Relaxed structures: Pt2S2SeTe

One point defect at a time was put into Pt2S2SeTe: Se-on-Te antisite (site 2 of 2); Cu interstitial. The perfect cell has 36 atoms. Its lattice was held, and the atoms relaxed.

A neutral Se-on-Te antisite (site 2 of 2) in Pt2S2SeTe (Cm), 36-atom cell, relaxed in r2SCAN+rVV10:
36
Lattice="6.1997 5.5655 -0.2172 -6.1997 5.5655 0.2172 6.2309 0 10.847" pbc="T T T"
Se 4.091 5.565 0.987
Se -2.14 3.689 1.173
Se -2.14 7.442 1.173
Se 0.624 5.565 1.458
Te 0.792 1.889 1.56
Te 0.792 9.242 1.56
Pt 4.689 3.71 2.631
Pt 4.689 7.421 2.631
Pt -1.516 5.565 2.793
S 2.623 3.721 3.979
S 2.623 7.41 3.979
S -3.543 5.565 4.163
Te 5.423 5.565 4.328
Te -0.775 3.731 4.516
Te -0.775 7.4 4.516
Pt 3.059 1.854 5.479
Pt 3.062 5.565 5.504
Pt 3.059 9.277 5.479
Se 7.014 3.7 6.495
Se 7.014 7.431 6.495
Se 0.826 5.565 6.749
S 9.713 5.565 6.751
S 3.523 3.698 6.98
S 3.523 7.433 6.98
Pt 7.684 5.565 8.014
Pt 1.512 3.703 8.259
Pt 1.512 7.428 8.259
S 5.623 5.565 9.221
S 5.678 1.873 9.29
S 5.678 9.257 9.29
S 8.309 3.741 9.47
S 8.309 7.39 9.47
S 2.136 5.565 9.696
Pt 6.256 3.738 10.723
Pt 6.256 7.393 10.723
Pt 0.098 5.565 10.957

A neutral Se-on-Te antisite (site 2 of 2) in Pt2S2SeTe (Cm), 36-atom cell, relaxed in rVV10:
36
Lattice="6.1632 5.696 -0.3334 -6.1632 5.696 0.3334 5.991 0 10.8492" pbc="T T T"
Se 3.978 5.696 0.871
Se -2.195 3.784 1.179
Se -2.195 7.608 1.179
Se 0.626 5.696 1.482
Te 0.773 1.927 1.583
Te 0.773 9.465 1.583
Pt 4.583 3.797 2.553
Pt 4.583 7.595 2.553
Pt -1.565 5.696 2.84
S 2.488 3.804 3.96
S 2.488 7.588 3.96
S -3.63 5.696 4.261
Te 5.327 5.696 4.278
Te -0.821 3.812 4.589
Te -0.821 7.58 4.589
Pt 2.945 1.898 5.491
Pt 2.937 5.696 5.512
Pt 2.945 9.494 5.491
Se 6.828 3.792 6.432
Se 6.828 7.6 6.432
S 9.575 5.696 6.675
Se 0.668 5.696 6.796
S 3.414 3.789 7.02
S 3.414 7.603 7.02
Pt 7.515 5.696 7.981
Pt 1.367 3.789 8.337
Pt 1.367 7.603 8.337
S 5.447 1.923 9.249
S 5.404 5.696 9.186
S 5.447 9.469 9.249
S 8.135 3.824 9.466
S 8.135 7.568 9.466
S 1.983 5.696 9.805
Pt 6.019 3.826 10.713
Pt 6.019 7.566 10.713
Pt -0.12 5.696 11.059

A neutral Cu interstitial in Pt2S2SeTe (Cm), 36-atom cell, relaxed in r2SCAN+rVV10:
37
Lattice="6.1997 5.5655 -0.2172 -6.1997 5.5655 0.2172 6.2309 0 10.847" pbc="T T T"
Se 4.109 5.565 0.958
Se -2.14 3.691 1.179
Se -2.14 7.44 1.179
Te 0.784 5.565 1.421
Te 0.809 1.869 1.546
Te 0.809 9.262 1.546
Pt 4.702 3.726 2.609
Pt 4.702 7.405 2.609
Pt -1.544 5.565 2.825
S 2.641 3.745 3.998
Cu 1.041 5.565 3.957
S 2.641 7.386 3.998
S -3.619 5.565 4.192
Te 5.485 5.565 4.32
Te -0.829 3.68 4.557
Te -0.829 7.451 4.557
Pt 3.006 1.85 5.518
Pt 3.006 9.281 5.518
Pt 3.141 5.565 5.568
Se 6.971 3.7 6.521
Se 6.971 7.431 6.521
Se 0.809 5.565 6.767
S 9.681 5.565 6.769
S 3.539 3.68 7.025
S 3.539 7.451 7.025
Pt 7.663 5.565 8.028
Pt 1.504 3.709 8.259
Pt 1.504 7.422 8.259
S 5.639 1.821 9.239
S 5.597 5.565 9.217
S 5.639 9.31 9.239
S 8.302 3.715 9.46
S 8.302 7.416 9.46
S 2.153 5.565 9.692
Pt 6.238 3.683 10.678
Pt 6.238 7.448 10.678
Pt 0.107 5.565 10.934

A neutral Cu interstitial in Pt2S2SeTe (Cm), 36-atom cell, relaxed in rVV10:
37
Lattice="6.1632 5.696 -0.3334 -6.1632 5.696 0.3334 5.991 0 10.8492" pbc="T T T"
Se 4.004 5.696 0.845
Se -2.203 3.78 1.179
Se -2.203 7.612 1.179
Te 0.779 5.696 1.4
Te 0.788 1.91 1.566
Te 0.788 9.482 1.566
Pt 4.598 3.813 2.533
Pt 4.598 7.579 2.533
Pt -1.611 5.696 2.859
S 2.521 3.817 3.984
Cu 0.941 5.696 3.959
S 2.521 7.575 3.984
S -3.716 5.696 4.302
Te 5.395 5.696 4.271
Te -0.892 3.76 4.634
Te -0.892 7.632 4.634
Pt 2.895 1.892 5.544
Pt 2.895 9.5 5.544
Pt 3.033 5.696 5.591
Se 6.792 3.786 6.46
Se 6.792 7.606 6.46
S 9.547 5.696 6.707
Se 0.661 5.696 6.831
S 3.441 3.772 7.076
S 3.441 7.62 7.076
Pt 7.49 5.696 7.995
Pt 1.368 3.799 8.344
Pt 1.368 7.593 8.344
S 5.409 1.862 9.194
S 5.366 5.696 9.166
S 5.409 9.53 9.194
S 8.123 3.797 9.454
S 8.123 7.595 9.454
S 2.011 5.696 9.809
Pt 5.988 3.764 10.655
Pt 5.988 7.628 10.655
Pt -0.107 5.696 11.034
